HfWNb2N4 (P2/m)

This crystal was built from HfTaNb2N4 (P2/m; itself made from NbN by substitution) by replacing Ta by W.

The geometry is from LDA (VASP, 520 eV cutoff) under symmetry constraints. Values from the machine-learned potential PET-OMat-S follow a separate relaxation.

Computing times, on virtual CPUs of a shared server
Method | k-points | One run
LDA (VASP) | 7×11×7 | 2.4 min on 2 CPUs
r2SCAN (VASP) | 7×11×7 | 2.9 min on 4 CPUs
PET-OMat-S | n/a | under 1 s on 1 CPU
One run is the wall time to compute the 8-atom cell from scratch, at fixed geometry with those k-points, plus any analysis of its bands, orbitals and charges, which differs between methods.

A machine-learned potential finds that this structure, once disturbed, distorts and gains at least 76 meV per atom. The density of states is a broadened average over interpolated bands, and can be 20% or more from the value at the Fermi level itself.

Property | LDA | PET-OMat-S
Formation energy (eV/atom) | −1.327 | −0.879
Volume per atom (Å³) | 10.40 | 11.02
Bulk modulus (GPa) | n/a | 288
Density of states at E_F (states/eV per atom) | 0.45 | n/a

It has no band gap in LDA, and the states at the Fermi level are mainly Nb d and W d.

At 0 K, PET-OMat-S finds it unstable, with imaginary vibration at the zone centre (down to 243i cm⁻¹).

The crystal is monoclinic, P2/m (No. 10), with a = 5.330 Å, b = 3.091 Å, c = 5.357 Å, β = 109.5°. Its sites are N 2m (0.254, 0, 0.254), 2n (0.250, 1/2, 0.747); Nb 1d (1/2, 0, 0), 1b (0, 1/2, 0); Hf 1c (0, 0, 1/2); W 1h (1/2, 1/2, 1/2).